Relaxed structures from a DFT study of Cu on Ta's site in Ta3N5 (Cmcm)

They can include metastable forms and reference structures, such as a clean host or a free molecule. Learned potentials proposed many of the starting structures, and made any amorphous part.

A periodic cell (CuN100Ta59, charge -3, atomic moments summing to 0.9 μB), relaxed in r2SCAN:
160
Lattice="5.8084 -5.1308 10.2984 5.8084 -5.1308 -10.2984 13.553 5.1308 0" pbc="T T T"
Ta 15.484 -1.356 -9.691
N 13.551 -1.96 -9.547
N 5.8 -4.642 -9.139
Ta 9.676 -3.107 -7.731
Ta 13.555 -3.101 -7.734
N 11.62 -2.417 -7.733
N 15.486 -2.417 -7.734
N 5.807 -4.703 -6.574
N 9.672 -4.639 -6.386
N 13.549 -4.643 -6.384
N 15.499 0.49 -6.387
N 9.686 -1.966 -5.922
N 13.557 -1.963 -5.916
N 17.426 -1.968 -5.921
N 21.29 -1.967 -5.922
Ta 9.667 -6.483 -5.775
Ta 11.616 -1.373 -5.768
Ta 15.5 -1.35 -5.77
Ta 19.359 -1.283 -5.754
Ta 7.722 -1.424 -5.724
Cu 5.808 -3.836 -4.717
Ta 13.552 -3.753 -4.54
Ta 17.436 -3.754 -4.54
Ta 9.641 -3.732 -4.526
Ta 15.532 1.398 -4.527
N 15.487 -3.158 -4.397
N 19.359 -3.21 -4.391
N 3.853 -3.108 -4.367
N 7.768 -3.106 -4.367
N 11.621 -3.147 -4.398
N 13.551 1.979 -4.403
N 19.36 -0.502 -3.954
N 9.655 -5.606 -3.936
N 13.551 -5.609 -3.935
N 7.738 -0.471 -3.902
N 11.619 -0.479 -3.924
N 15.511 -0.476 -3.931
N 11.616 -7.815 -2.597
Ta 9.674 -7.134 -2.595
Ta 13.558 -7.146 -2.585
N 9.708 -2.722 -2.558
N 13.559 -2.708 -2.579
N 17.425 -2.687 -2.586
N 21.293 -2.684 -2.589
Ta 3.908 -2.05 -2.607
Ta 7.718 -2.049 -2.606
Ta 11.618 -2.028 -2.579
Ta 15.497 -2.008 -2.591
Ta 19.361 -1.933 -2.644
N 11.609 2.419 -2.582
N 15.465 2.408 -2.561
Ta 13.557 3.1 -2.586
N 5.811 -2.542 -2.39
N 9.689 -5.61 -1.236
N 13.564 -5.61 -1.239
N 17.434 -5.606 -1.237
N 21.291 -5.606 -1.238
N 3.837 -0.478 -1.222
N 7.787 -0.479 -1.217
N 11.615 -0.487 -1.229
N 15.474 -0.482 -1.23
N 19.361 -0.458 -1.22
N 9.672 -8.287 -0.782
N 13.552 -8.288 -0.778
N 11.635 -3.158 -0.752
N 15.497 -3.155 -0.768
N 19.359 -3.149 -0.765
N 9.677 1.978 -0.766
N 13.536 1.967 -0.76
Ta 5.811 -3.717 -0.652
N 3.851 -3.166 -0.745
N 7.771 -3.164 -0.741
Ta 11.608 -8.895 -0.646
Ta 9.691 -3.762 -0.624
Ta 13.567 -3.763 -0.623
Ta 17.444 -3.746 -0.637
Ta 21.277 -3.743 -0.64
Ta 7.747 1.36 -0.628
Ta 11.609 1.365 -0.622
Ta 15.482 1.373 -0.626
Ta 9.688 -6.504 0.613
Ta 13.546 -6.508 0.614
Ta 17.422 -6.493 0.605
Ta 3.865 -1.364 0.603
Ta 7.757 -1.366 0.605
Ta 11.621 -1.374 0.618
Ta 15.486 -1.364 0.612
Ta 19.362 -1.344 0.602
Ta 13.544 3.764 0.601
N 11.617 -7.09 0.722
N 15.493 -7.095 0.746
N 21.293 -1.962 0.746
N 9.691 -1.972 0.771
N 13.557 -1.973 0.767
N 17.424 -1.961 0.756
N 5.811 -1.947 0.759
N 11.606 3.167 0.75
N 15.48 3.166 0.754
N 9.692 -4.655 1.225
N 13.561 -4.653 1.219
N 5.805 -4.637 1.235
N 17.428 -4.642 1.215
N 21.287 -4.638 1.211
N 3.875 0.49 1.221
N 7.748 0.49 1.226
N 11.608 0.482 1.219
N 15.479 0.481 1.223
N 13.545 2.664 2.536
Ta 11.613 -8.249 2.586
N 9.671 -7.554 2.555
N 13.562 -7.552 2.556
Ta 5.799 -3.109 2.557
Ta 9.678 -3.134 2.583
Ta 13.553 -3.134 2.584
Ta 17.428 -3.111 2.564
Ta 21.298 -3.107 2.566
N 3.868 -2.428 2.567
N 7.748 -2.438 2.574
N 11.621 -2.446 2.575
N 15.489 -2.439 2.571
N 19.359 -2.426 2.568
Ta 11.623 2.029 2.572
Ta 15.47 2.028 2.571
N 9.681 -4.662 3.933
N 13.553 -4.662 3.931
N 5.804 -4.645 3.92
N 17.429 -4.648 3.916
N 11.607 0.484 3.912
N 15.493 0.483 3.914
N 11.617 -7.09 4.334
N 5.804 -1.958 4.383
N 9.68 -1.96 4.379
N 13.553 -1.959 4.379
N 17.423 -1.966 4.379
N 21.294 -1.967 4.375
Ta 7.739 -1.365 4.52
Ta 11.613 -1.364 4.526
Ta 15.488 -1.364 4.525
Ta 19.363 -1.37 4.527
Ta 9.702 -6.553 4.574
Ta 9.682 -3.778 5.747
Ta 13.555 -3.778 5.748
Ta 5.805 -3.76 5.755
Ta 17.432 -3.761 5.758
Ta 15.476 1.378 5.759
N 3.871 -3.161 5.899
N 7.747 -3.161 5.899
N 11.618 -3.163 5.903
N 15.488 -3.163 5.901
N 9.693 -5.602 6.394
N 11.608 -0.483 6.365
N 15.5 -0.483 6.365
N 19.364 -0.48 6.367
N 9.682 -2.689 7.717
N 13.554 -2.691 7.719
Ta 11.62 -2.018 7.715
Ta 15.488 -2.017 7.714
N 19.356 -0.488 9.04
N 11.618 -3.161 9.528
Ta 9.677 -3.77 9.668

A periodic cell (CuN100Ta59, charge -1, atomic moments summing to 0.9 μB), relaxed in r2SCAN:
160
Lattice="5.8084 -5.1308 10.2984 5.8084 -5.1308 -10.2984 13.553 5.1308 0" pbc="T T T"
Ta 15.486 -1.357 -9.676
N 13.552 -1.964 -9.539
N 5.801 -4.88 -8.592
Ta 9.685 -3.094 -7.723
Ta 13.554 -3.106 -7.728
N 11.614 -2.414 -7.727
N 15.472 -2.413 -7.726
N 5.805 -4.909 -7.139
N 9.676 -4.637 -6.384
N 13.551 -4.648 -6.381
N 15.497 0.501 -6.377
N 5.809 -2.056 -5.89
N 9.681 -1.967 -5.903
N 13.553 -1.968 -5.91
N 17.425 -1.96 -5.941
N 21.301 -1.959 -5.943
Ta 9.676 -6.488 -5.796
Ta 11.622 -1.37 -5.76
Ta 15.5 -1.355 -5.783
Ta 19.362 -1.281 -5.765
Ta 7.734 -1.418 -5.722
Ta 17.433 -3.747 -4.552
Ta 13.555 -3.752 -4.541
Ta 9.653 -3.746 -4.526
N 19.363 -3.117 -4.461
Ta 15.527 1.38 -4.514
Cu 5.81 -3.625 -4.433
N 11.624 -3.153 -4.394
N 15.495 -3.158 -4.403
N 7.761 -3.144 -4.357
N 13.556 1.998 -4.354
N 3.861 -3.146 -4.347
N 19.355 -0.436 -4.055
N 9.665 -5.611 -3.939
N 13.573 -5.612 -3.933
N 7.762 -0.48 -3.9
N 11.627 -0.478 -3.918
N 15.495 -0.48 -3.932
Ta 19.347 -1.891 -2.672
N 11.617 -7.834 -2.56
Ta 9.616 -7.119 -2.609
Ta 13.623 -7.131 -2.595
N 9.711 -2.717 -2.56
N 13.566 -2.714 -2.578
N 17.439 -2.667 -2.604
N 21.269 -2.65 -2.611
Ta 3.89 -2.036 -2.584
Ta 7.748 -2.04 -2.588
Ta 11.63 -2.028 -2.577
Ta 15.5 -2.008 -2.59
N 11.62 2.449 -2.564
Ta 13.556 3.141 -2.566
N 15.466 2.443 -2.546
N 5.818 -2.58 -2.424
N 9.682 -5.614 -1.235
N 13.574 -5.616 -1.234
N 17.446 -5.602 -1.231
N 21.277 -5.604 -1.228
N 3.867 -0.479 -1.212
N 7.789 -0.482 -1.212
N 11.629 -0.492 -1.226
N 15.478 -0.485 -1.232
N 19.36 -0.439 -1.248
Ta 11.61 -8.767 -0.809
N 9.644 -8.295 -0.792
N 13.579 -8.298 -0.779
N 11.641 -3.168 -0.757
N 15.509 -3.163 -0.774
N 19.359 -3.123 -0.803
N 9.678 1.978 -0.767
Ta 5.818 -3.701 -0.665
N 3.859 -3.162 -0.744
N 7.779 -3.164 -0.738
N 13.542 1.982 -0.738
Ta 9.701 -3.762 -0.619
Ta 13.573 -3.763 -0.621
Ta 17.455 -3.742 -0.635
Ta 21.257 -3.749 -0.633
Ta 7.752 1.358 -0.62
Ta 11.604 1.361 -0.615
Ta 15.493 1.369 -0.617
Ta 9.66 -6.51 0.604
Ta 13.577 -6.513 0.609
Ta 17.438 -6.485 0.61
Ta 3.871 -1.365 0.622
Ta 7.768 -1.369 0.616
Ta 11.63 -1.382 0.617
Ta 15.495 -1.374 0.609
Ta 19.356 -1.329 0.585
Ta 13.547 3.688 0.641
N 11.615 -7.224 0.69
N 21.288 -1.952 0.744
N 15.497 -7.084 0.75
N 5.822 -1.958 0.754
N 9.7 -1.988 0.772
N 13.566 -1.989 0.766
N 17.437 -1.964 0.757
N 11.59 3.136 0.764
N 15.505 3.139 0.769
N 9.721 -4.67 1.227
N 13.544 -4.668 1.223
N 5.807 -4.641 1.234
N 17.449 -4.634 1.216
N 21.288 -4.626 1.217
N 3.873 0.496 1.23
N 7.753 0.486 1.23
N 11.59 0.464 1.218
N 15.507 0.465 1.22
Ta 5.812 -3.118 2.544
N 13.55 2.542 2.529
Ta 11.613 -8.143 2.587
N 9.667 -7.5 2.564
N 13.564 -7.502 2.564
Ta 9.694 -3.137 2.586
Ta 13.559 -3.138 2.587
Ta 17.435 -3.111 2.572
Ta 21.289 -3.094 2.575
N 11.63 -2.451 2.58
N 3.894 -2.423 2.572
N 7.759 -2.444 2.577
N 15.5 -2.447 2.576
N 19.369 -2.411 2.583
Ta 11.615 2.003 2.573
Ta 15.484 2.004 2.57
N 5.813 -4.657 3.93
N 9.708 -4.673 3.936
N 13.535 -4.67 3.936
N 17.442 -4.642 3.929
N 11.588 0.474 3.919
N 15.524 0.473 3.919
N 5.816 -1.969 4.388
N 9.689 -1.974 4.385
N 13.562 -1.97 4.385
N 17.434 -1.97 4.395
N 21.301 -1.968 4.403
Ta 7.748 -1.369 4.517
Ta 11.622 -1.372 4.533
Ta 15.494 -1.373 4.535
Ta 9.696 -6.551 4.579
Ta 19.367 -1.382 4.553
Ta 5.811 -3.758 5.718
Ta 9.693 -3.777 5.749
Ta 15.482 1.382 5.739
Ta 13.562 -3.778 5.759
Ta 17.436 -3.759 5.774
N 3.877 -3.162 5.907
N 7.748 -3.167 5.915
N 11.626 -3.165 5.912
N 15.498 -3.16 5.912
N 9.682 -5.607 6.397
N 11.649 -0.472 6.368
N 15.475 -0.468 6.37
N 19.364 -0.461 6.409
N 9.702 -2.675 7.716
N 13.562 -2.695 7.72
Ta 11.647 -2.003 7.719
Ta 15.492 -2.004 7.724
N 19.356 -0.436 9.212
N 11.628 -3.153 9.532
Ta 9.701 -3.774 9.679

A periodic cell (CuN100Ta59, charge +1, atomic moments summing to 0.9 μB), relaxed in r2SCAN:
160
Lattice="5.8084 -5.1308 10.2984 5.8084 -5.1308 -10.2984 13.553 5.1308 0" pbc="T T T"
Ta 15.486 -1.376 -9.688
N 13.555 -1.965 -9.546
N 5.826 -4.623 -9.065
Ta 9.686 -3.116 -7.73
Ta 13.53 -3.123 -7.733
N 11.616 -2.414 -7.734
N 15.466 -2.446 -7.74
N 5.79 -4.782 -6.466
N 9.676 -4.646 -6.385
N 13.547 -4.643 -6.38
N 15.481 0.488 -6.39
Ta 19.358 -1.684 -5.972
N 9.673 -1.977 -5.921
N 13.544 -1.965 -5.915
N 17.394 -1.96 -5.943
N 21.332 -1.964 -5.947
Ta 9.704 -6.484 -5.773
Ta 11.599 -1.367 -5.77
Ta 15.461 -1.355 -5.774
Ta 7.707 -1.401 -5.744
N 5.822 -4.857 -5.226
Ta 13.535 -3.757 -4.538
Ta 9.647 -3.74 -4.527
Ta 17.399 -3.747 -4.518
Ta 15.526 1.389 -4.531
N 15.491 -3.166 -4.393
N 3.857 -3.099 -4.355
N 7.761 -3.092 -4.355
N 11.612 -3.15 -4.399
N 19.365 -2.99 -4.362
N 13.558 1.983 -4.395
Cu 5.804 -3.451 -4.074
N 9.665 -5.615 -3.936
N 13.546 -5.609 -3.933
N 7.742 -0.453 -3.923
N 11.613 -0.473 -3.932
N 15.514 -0.481 -3.937
N 11.626 -7.831 -2.581
Ta 9.699 -7.135 -2.577
Ta 13.57 -7.141 -2.587
N 9.716 -2.707 -2.558
N 13.556 -2.704 -2.584
N 17.408 -2.696 -2.558
N 21.319 -2.697 -2.556
Ta 3.854 -1.994 -2.593
Ta 7.774 -1.989 -2.594
Ta 11.624 -2.008 -2.588
Ta 15.478 -2.004 -2.581
N 11.616 2.416 -2.576
N 15.455 2.414 -2.554
Ta 13.549 3.107 -2.584
N 5.81 -2.467 -2.398
Ta 19.363 -2.156 -2.358
N 19.356 -0.487 -1.364
N 9.682 -5.609 -1.234
N 13.569 -5.602 -1.239
N 17.399 -5.614 -1.23
N 21.338 -5.614 -1.233
N 3.797 -0.467 -1.22
N 7.835 -0.466 -1.214
N 11.639 -0.479 -1.232
N 15.456 -0.484 -1.231
N 9.71 -8.298 -0.759
N 13.561 -8.276 -0.766
N 3.858 -3.173 -0.766
N 7.76 -3.168 -0.767
N 15.471 -3.157 -0.759
N 19.362 -3.228 -0.755
N 11.624 -3.146 -0.753
N 9.687 1.988 -0.762
Ta 5.809 -3.723 -0.665
N 13.543 1.984 -0.742
Ta 11.646 -8.894 -0.645
Ta 13.537 -3.757 -0.623
Ta 17.353 -3.79 -0.599
Ta 21.379 -3.787 -0.606
Ta 9.681 -3.747 -0.631
Ta 7.756 1.374 -0.625
Ta 11.619 1.369 -0.64
Ta 15.485 1.374 -0.643
Ta 9.65 -6.471 0.608
Ta 13.595 -6.482 0.6
Ta 17.434 -6.51 0.615
Ta 3.878 -1.359 0.597
Ta 7.76 -1.368 0.605
Ta 11.617 -1.388 0.607
Ta 15.481 -1.377 0.612
Ta 13.554 3.775 0.608
N 15.505 -7.102 0.741
N 11.622 -7.047 0.729
N 5.818 -1.992 0.725
N 17.423 -1.975 0.735
N 21.282 -1.966 0.719
Ta 19.351 -1.363 0.655
N 9.688 -1.98 0.76
N 13.555 -1.964 0.765
N 11.617 3.173 0.769
N 15.491 3.17 0.765
N 5.811 -4.655 1.179
N 17.411 -4.652 1.227
N 21.308 -4.651 1.22
N 9.67 -4.645 1.224
N 13.571 -4.643 1.218
N 3.914 0.483 1.218
N 7.715 0.483 1.223
N 11.564 0.473 1.212
N 15.533 0.473 1.217
Ta 11.622 -8.109 2.452
N 9.656 -7.567 2.527
N 13.579 -7.566 2.533
N 19.358 -2.393 2.531
Ta 11.54 1.969 2.522
Ta 15.572 1.976 2.523
N 13.555 2.583 2.515
Ta 5.833 -3.127 2.563
Ta 9.685 -3.121 2.587
Ta 13.553 -3.12 2.587
Ta 17.414 -3.108 2.574
Ta 21.297 -3.108 2.568
N 3.904 -2.452 2.55
N 7.751 -2.429 2.567
N 11.623 -2.427 2.577
N 15.495 -2.421 2.572
N 5.828 -4.652 3.912
N 9.675 -4.646 3.924
N 13.566 -4.642 3.924
N 17.425 -4.64 3.915
N 11.608 0.499 3.94
N 15.512 0.497 3.94
N 11.617 -7.049 4.233
N 5.815 -1.974 4.371
N 17.435 -1.961 4.375
N 21.303 -1.981 4.368
N 9.687 -1.948 4.381
N 13.562 -1.943 4.376
Ta 7.752 -1.361 4.523
Ta 11.626 -1.36 4.529
Ta 15.494 -1.361 4.531
Ta 19.375 -1.375 4.54
Ta 9.721 -6.533 4.553
Ta 9.689 -3.758 5.741
Ta 13.562 -3.755 5.741
Ta 5.825 -3.76 5.752
Ta 17.436 -3.754 5.756
Ta 15.521 1.383 5.777
N 3.876 -3.169 5.909
N 7.75 -3.155 5.901
N 11.625 -3.137 5.9
N 15.499 -3.138 5.9
N 9.697 -5.59 6.373
N 11.657 -0.456 6.382
N 15.461 -0.459 6.382
N 19.368 -0.478 6.371
N 9.687 -2.686 7.718
N 13.561 -2.686 7.721
Ta 11.627 -2.019 7.715
Ta 15.489 -2.02 7.717
N 19.369 -0.483 9.075
N 11.625 -3.158 9.524
Ta 9.687 -3.753 9.669

A periodic cell (CuN100Ta59, charge -4), relaxed in r2SCAN:
160
Lattice="5.8084 -5.1308 10.2984 5.8084 -5.1308 -10.2984 13.553 5.1308 0" pbc="T T T"
Ta 15.492 -1.362 -9.689
N 13.558 -1.962 -9.553
N 5.815 -4.639 -9.154
Ta 9.681 -3.11 -7.733
Ta 13.562 -3.098 -7.739
N 11.632 -2.416 -7.74
N 15.496 -2.416 -7.731
N 5.776 -4.672 -6.563
N 9.67 -4.641 -6.392
N 13.546 -4.636 -6.387
N 15.498 0.487 -6.386
N 9.697 -1.971 -5.937
N 13.562 -1.959 -5.918
N 17.44 -1.964 -5.907
N 21.284 -1.962 -5.914
Ta 9.663 -6.476 -5.766
Ta 11.614 -1.376 -5.771
Ta 15.506 -1.349 -5.762
Ta 7.701 -1.412 -5.742
Ta 19.365 -1.254 -5.716
Cu 5.631 -3.991 -4.623
Ta 17.436 -3.757 -4.537
Ta 9.616 -3.712 -4.537
Ta 13.546 -3.746 -4.543
Ta 15.542 1.413 -4.537
N 19.361 -3.276 -4.379
N 15.482 -3.153 -4.398
N 3.867 -3.069 -4.412
N 7.739 -3.075 -4.409
N 11.613 -3.149 -4.401
N 13.556 1.977 -4.407
N 9.631 -5.597 -3.935
N 13.548 -5.6 -3.935
N 19.399 -0.6 -3.885
N 7.712 -0.457 -3.907
N 11.617 -0.479 -3.925
N 15.535 -0.469 -3.927
N 11.613 -7.804 -2.598
Ta 9.672 -7.133 -2.595
Ta 13.558 -7.139 -2.583
N 9.693 -2.726 -2.572
N 13.555 -2.7 -2.581
N 17.413 -2.724 -2.575
N 21.305 -2.726 -2.578
Ta 3.92 -2.038 -2.628
Ta 7.702 -2.047 -2.637
Ta 11.609 -2.032 -2.584
Ta 15.497 -2.012 -2.593
Ta 19.366 -2.009 -2.627
N 11.618 2.416 -2.583
N 15.479 2.409 -2.573
Ta 13.565 3.099 -2.588
N 5.809 -2.557 -2.399
N 9.677 -5.611 -1.235
N 13.566 -5.607 -1.236
N 17.431 -5.612 -1.237
N 21.306 -5.612 -1.235
N 3.835 -0.477 -1.232
N 7.779 -0.478 -1.228
N 11.612 -0.488 -1.232
N 15.48 -0.483 -1.233
N 19.352 -0.485 -1.205
N 9.678 -8.284 -0.775
N 13.554 -8.284 -0.78
N 3.856 -3.168 -0.755
N 7.763 -3.168 -0.751
N 11.626 -3.157 -0.758
N 15.487 -3.155 -0.765
N 9.686 1.971 -0.768
N 13.545 1.965 -0.769
Ta 5.809 -3.742 -0.656
N 19.358 -3.187 -0.728
Ta 11.61 -8.892 -0.646
Ta 9.679 -3.765 -0.627
Ta 13.559 -3.763 -0.62
Ta 17.437 -3.756 -0.629
Ta 21.284 -3.751 -0.628
Ta 7.751 1.36 -0.635
Ta 11.619 1.364 -0.622
Ta 15.49 1.372 -0.63
Ta 9.696 -6.507 0.62
Ta 13.538 -6.511 0.622
Ta 17.423 -6.498 0.606
Ta 3.869 -1.367 0.592
Ta 7.75 -1.365 0.591
Ta 11.618 -1.372 0.617
Ta 15.484 -1.363 0.612
Ta 19.361 -1.351 0.611
Ta 13.552 3.773 0.597
N 11.618 -7.075 0.711
N 15.496 -7.098 0.742
N 21.292 -1.968 0.749
N 11.616 3.164 0.748
N 15.484 3.166 0.749
N 5.809 -1.951 0.753
N 9.684 -1.966 0.761
N 13.553 -1.968 0.761
N 17.418 -1.968 0.755
N 17.412 -4.651 1.224
N 21.295 -4.651 1.221
N 5.806 -4.639 1.238
N 9.694 -4.649 1.223
N 13.549 -4.65 1.22
N 3.886 0.485 1.213
N 7.751 0.49 1.22
N 11.619 0.483 1.22
N 15.479 0.485 1.22
N 9.659 -7.573 2.55
N 13.574 -7.577 2.548
N 13.551 2.671 2.537
Ta 11.611 -8.263 2.621
Ta 5.794 -3.102 2.555
Ta 9.666 -3.122 2.58
Ta 13.557 -3.128 2.588
Ta 17.424 -3.114 2.565
Ta 21.295 -3.111 2.57
N 3.866 -2.423 2.566
N 7.74 -2.42 2.57
N 11.616 -2.442 2.571
N 15.488 -2.423 2.569
N 19.348 -2.433 2.569
Ta 11.637 2.035 2.576
Ta 15.467 2.034 2.572
N 5.801 -4.64 3.918
N 9.596 -4.627 3.929
N 13.633 -4.63 3.93
N 17.429 -4.649 3.918
N 11.604 0.486 3.91
N 15.503 0.485 3.91
N 11.619 -6.843 4.184
N 5.8 -1.952 4.382
N 17.424 -1.969 4.378
N 21.284 -1.966 4.362
N 9.675 -1.942 4.374
N 13.553 -1.94 4.379
Ta 9.718 -6.527 4.545
Ta 7.733 -1.357 4.521
Ta 11.61 -1.361 4.521
Ta 15.493 -1.362 4.525
Ta 19.366 -1.368 4.523
Ta 9.676 -3.765 5.741
Ta 13.561 -3.771 5.738
Ta 5.804 -3.756 5.752
Ta 17.437 -3.761 5.758
Ta 15.481 1.368 5.758
N 3.876 -3.156 5.897
N 11.619 -3.162 5.897
N 15.495 -3.159 5.904
N 7.741 -3.148 5.902
N 9.715 -5.584 6.388
N 11.588 -0.488 6.362
N 15.523 -0.489 6.367
N 19.367 -0.477 6.364
N 9.681 -2.682 7.717
N 13.558 -2.682 7.72
Ta 11.62 -2.019 7.712
Ta 15.495 -2.02 7.716
N 19.357 -0.487 9.031
N 11.62 -3.165 9.524
Ta 9.678 -3.768 9.664

A periodic cell (CuN100Ta59, charge -4), relaxed in r2SCAN:
160
Lattice="5.8084 -5.1308 10.2984 5.8084 -5.1308 -10.2984 13.553 5.1308 0" pbc="T T T"
Ta 15.493 -1.363 -9.685
N 13.559 -1.966 -9.553
N 5.809 -4.639 -9.15
Ta 9.69 -3.111 -7.734
Ta 13.565 -3.103 -7.735
N 11.638 -2.418 -7.74
N 15.495 -2.419 -7.734
N 5.812 -4.663 -6.534
N 9.695 -4.643 -6.387
N 13.55 -4.643 -6.384
N 15.489 0.487 -6.382
N 9.71 -1.963 -5.943
N 13.565 -1.966 -5.918
N 17.432 -1.967 -5.914
N 21.274 -1.95 -5.901
Ta 9.66 -6.483 -5.764
Ta 7.714 -1.413 -5.754
Ta 11.623 -1.37 -5.769
Ta 15.506 -1.347 -5.757
Ta 19.346 -1.215 -5.72
Ta 13.556 -3.752 -4.542
Ta 17.432 -3.764 -4.542
Ta 9.661 -3.723 -4.541
Ta 15.538 1.414 -4.534
N 19.354 -3.273 -4.362
N 15.484 -3.155 -4.395
N 3.838 -3.063 -4.402
N 7.799 -3.05 -4.424
N 11.627 -3.144 -4.394
N 13.553 1.983 -4.402
N 9.645 -5.598 -3.929
N 13.552 -5.605 -3.933
Cu 6.196 -3.966 -3.86
N 19.227 -0.611 -3.878
N 7.725 -0.452 -3.908
N 11.624 -0.477 -3.92
N 15.524 -0.473 -3.924
N 11.615 -7.804 -2.596
Ta 9.674 -7.136 -2.588
Ta 13.56 -7.144 -2.579
N 9.71 -2.722 -2.554
N 13.559 -2.704 -2.575
N 17.401 -2.745 -2.567
N 21.302 -2.721 -2.57
Ta 3.905 -2.051 -2.638
Ta 7.739 -2.018 -2.624
Ta 11.619 -2.025 -2.57
Ta 15.493 -2.011 -2.585
Ta 19.339 -2.042 -2.617
N 11.615 2.417 -2.579
N 15.469 2.408 -2.559
Ta 13.561 3.101 -2.58
N 5.822 -2.559 -2.41
N 9.678 -5.615 -1.231
N 13.57 -5.611 -1.235
N 17.427 -5.616 -1.231
N 21.306 -5.612 -1.232
N 3.838 -0.485 -1.227
N 7.798 -0.479 -1.222
N 11.615 -0.487 -1.225
N 15.48 -0.484 -1.226
N 19.371 -0.499 -1.201
N 9.679 -8.287 -0.772
N 13.556 -8.288 -0.777
N 3.863 -3.179 -0.756
N 15.485 -3.153 -0.754
N 9.685 1.972 -0.766
N 13.543 1.964 -0.761
N 7.768 -3.168 -0.742
N 11.632 -3.159 -0.747
N 19.353 -3.194 -0.722
Ta 11.612 -8.893 -0.636
Ta 5.818 -3.757 -0.645
Ta 9.685 -3.77 -0.621
Ta 13.562 -3.769 -0.612
Ta 17.428 -3.762 -0.618
Ta 21.286 -3.752 -0.623
Ta 7.754 1.362 -0.627
Ta 11.62 1.366 -0.615
Ta 15.493 1.372 -0.622
Ta 9.701 -6.514 0.629
Ta 13.539 -6.515 0.627
Ta 17.423 -6.504 0.611
Ta 3.872 -1.371 0.591
Ta 7.756 -1.375 0.602
Ta 11.617 -1.376 0.626
Ta 15.483 -1.36 0.621
Ta 19.362 -1.36 0.616
Ta 13.552 3.773 0.605
N 11.622 -7.074 0.715
N 15.499 -7.104 0.743
N 5.812 -1.957 0.757
N 9.688 -1.973 0.771
N 13.554 -1.966 0.769
N 17.417 -1.969 0.761
N 21.294 -1.972 0.753
N 11.616 3.164 0.75
N 15.487 3.164 0.753
N 9.697 -4.657 1.229
N 13.556 -4.653 1.224
N 17.408 -4.656 1.231
N 21.295 -4.652 1.224
N 5.801 -4.643 1.24
N 3.889 0.48 1.217
N 7.749 0.486 1.223
N 11.616 0.482 1.224
N 15.476 0.487 1.23
N 13.549 2.679 2.541
Ta 11.617 -8.269 2.647
N 9.665 -7.583 2.556
N 13.583 -7.574 2.551
Ta 5.793 -3.105 2.562
Ta 9.669 -3.14 2.593
Ta 13.557 -3.127 2.59
Ta 17.424 -3.112 2.57
Ta 21.296 -3.112 2.573
N 3.864 -2.423 2.576
N 7.742 -2.43 2.574
N 11.616 -2.447 2.578
N 15.489 -2.423 2.574
N 19.348 -2.436 2.572
Ta 11.636 2.037 2.579
Ta 15.463 2.041 2.583
N 5.799 -4.641 3.921
N 9.619 -4.645 3.936
N 13.616 -4.63 3.928
N 17.436 -4.646 3.923
N 11.604 0.483 3.911
N 15.499 0.492 3.918
N 11.628 -6.902 4.215
N 5.801 -1.956 4.386
N 17.423 -1.966 4.38
N 21.283 -1.964 4.359
N 9.676 -1.95 4.38
N 13.554 -1.937 4.38
Ta 7.736 -1.364 4.524
Ta 11.61 -1.364 4.526
Ta 15.493 -1.357 4.529
Ta 19.367 -1.369 4.527
Ta 9.729 -6.569 4.574
Ta 9.678 -3.777 5.737
Ta 13.561 -3.766 5.739
Ta 5.805 -3.758 5.757
Ta 17.437 -3.759 5.763
Ta 15.476 1.379 5.766
N 3.874 -3.154 5.901
N 7.744 -3.158 5.905
N 11.619 -3.161 5.899
N 15.495 -3.156 5.905
N 9.725 -5.592 6.399
N 11.587 -0.491 6.367
N 15.521 -0.484 6.369
N 19.366 -0.477 6.368
N 9.682 -2.687 7.721
N 13.559 -2.682 7.722
Ta 11.618 -2.023 7.714
Ta 15.494 -2.016 7.718
N 19.359 -0.487 9.037
N 11.623 -3.171 9.525
Ta 9.681 -3.775 9.666

A periodic cell (CuN50Ta29, charge -4), relaxed in r2SCAN:
80
Lattice="0 -10.2616 0 0 0 10.2984 -9.6807 -5.1308 0" pbc="T T T"
Ta -7.765 -11.633 0.609
Ta -3.875 -11.635 0.617
Ta -5.824 -6.504 0.617
Ta -1.928 -6.511 0.6
Ta -0.015 -1.347 0.609
N -5.813 -12.228 0.746
N -7.764 -7.09 0.749
N -3.895 -7.102 0.746
N -0.012 -7.066 0.711
N -1.949 -1.965 0.748
N -7.772 -9.78 1.231
N -3.917 -9.778 1.218
N -0.021 -9.759 1.159
N -1.958 -4.663 1.228
N -5.803 -4.648 1.218
N -7.73 -12.7 2.546
N -0.022 -2.466 2.548
N -3.871 -2.409 2.55
Ta -0.027 -8.256 2.634
Ta -7.797 -8.239 2.588
Ta -3.91 -8.232 2.567
N -1.978 -7.596 2.556
N -5.845 -7.539 2.56
Ta -5.819 -3.099 2.569
Ta -1.943 -3.126 2.584
N -0.001 -9.763 3.783
N -7.686 -9.751 3.923
N -3.887 -9.765 3.908
N -5.806 -4.635 3.911
N -2.026 -4.645 3.919
N -0.006 -6.867 4.2
N -5.79 -12.215 4.348
N -3.915 -7.084 4.353
N -7.784 -7.049 4.385
N -1.943 -1.95 4.373
Ta -7.782 -11.663 4.537
Ta -3.865 -11.604 4.536
Ta -5.841 -6.482 4.537
Ta -1.909 -6.568 4.568
Ta -0.027 -1.203 4.57
Ta -7.765 -8.886 5.736
Ta -1.948 -3.778 5.718
Ta -3.846 -8.839 5.756
Ta -5.842 -3.714 5.751
N -7.709 -13.306 5.863
N -5.816 -8.256 5.897
N -1.983 -8.2 5.886
N -0.017 -3.296 5.934
N -3.886 -3.139 5.901
Cu -9.339 -14.238 6.277
N -7.723 -10.712 6.378
N -3.857 -10.725 6.368
N -5.851 -5.588 6.372
N -1.96 -5.599 6.385
N -0.152 -0.628 6.411
N -5.795 -12.974 7.734
Ta -7.767 -12.274 7.667
Ta -3.868 -12.278 7.708
N -7.747 -7.848 7.735
N -3.913 -7.847 7.736
Ta -1.912 -7.18 7.657
Ta -5.827 -7.148 7.708
N -1.971 -2.737 7.737
Ta -0.03 -2.058 7.675
N -0.002 -7.672 7.851
N -7.698 -10.739 9.068
N -3.887 -10.741 9.06
N -9.676 -5.637 9.061
N -5.816 -5.609 9.063
N -1.995 -5.623 9.069
N -7.738 -13.431 9.535
N -5.831 -8.28 9.546
N -1.965 -8.319 9.524
N -3.882 -3.149 9.549
Ta -0.012 -8.901 9.627
N -0.02 -3.205 9.564
Ta -7.772 -8.895 9.673
Ta -3.896 -8.887 9.663
Ta -5.823 -3.755 9.665
Ta -1.955 -3.781 9.669
